Relaxed structures: Fe2Ni

Films of Fe2Ni with (10-11) faces were cut to different thicknesses. Each has the bulk's composition, and bare surfaces. Indices refer to the conventional cell of the ordered crystal (P-3m1). On the cubic axes of the simpler crystal in which Fe and Ni aren't told apart, (10-11) is of the type {110}. The in-plane lattice was held at the bulk's, and all atoms relaxed.

The (10-11) surface of Fe2Ni (P-3m1), 4.0 Å film, spin-polarized, relaxed in PBEsol (VASP):
6
Lattice="4.6411 0 0 -1.6911 3.5829 0 0 0 15.0374" pbc="T T F"
Fe 1.298 0.612 6.551
Fe 3.78 1.784 6.556
Ni 1.717 3.001 6.585
Fe 0.034 0.016 8.482
Fe 2.517 1.188 8.487
Ni 0.407 2.383 8.452

The (10-11) surface of Fe2Ni (P-3m1), 5.9 Å film, spin-polarized, relaxed in PBEsol (VASP):
9
Lattice="4.6411 0 0 -1.6911 3.5829 0 0 0 17.0134" pbc="T T F"
Fe 1.284 0.606 6.545
Fe -0.843 1.793 6.52
Ni 1.717 3.001 6.591
Fe 0.017 0.008 8.531
Fe 2.538 1.198 8.483
Ni 0.432 2.395 8.507
Ni 3.788 1.788 10.423
Fe 1.271 0.6 10.469
Fe 1.707 2.996 10.493

The (10-11) surface of Fe2Ni (P-3m1), 7.9 Å film, spin-polarized, relaxed in PBEsol (VASP):
12
Lattice="4.6411 0 0 -1.6911 3.5829 0 0 0 18.9895" pbc="T T F"
Fe 1.289 0.608 6.549
Fe 3.791 1.789 6.512
Ni 1.716 3 6.589
Fe 0.007 0.003 8.511
Fe 2.547 1.202 8.482
Ni 0.407 2.383 8.499
Fe 1.29 0.609 10.479
Ni -0.801 1.812 10.49
Fe 1.699 2.993 10.507
Fe 0.008 0.004 12.44
Ni 2.531 1.195 12.4
Fe 0.455 2.406 12.478

The (10-11) surface of Fe2Ni (P-3m1), 9.9 Å film, spin-polarized, relaxed in PBEsol (VASP):
15
Lattice="4.6411 0 0 -1.6911 3.5829 0 0 0 20.9655" pbc="T T F"
Fe 3.792 1.79 6.501
Fe 1.284 0.606 6.555
Ni 1.718 3.001 6.597
Fe 0.01 0.005 8.523
Fe 2.55 1.204 8.474
Ni 0.405 2.382 8.495
Fe 1.302 0.615 10.47
Ni -0.827 1.8 10.483
Fe 1.685 2.986 10.496
Fe 0.027 0.013 12.443
Ni 2.582 1.219 12.471
Fe 0.437 2.397 12.492
Ni 1.27 0.599 14.369
Fe 1.704 2.995 14.411
Fe -0.804 1.811 14.464
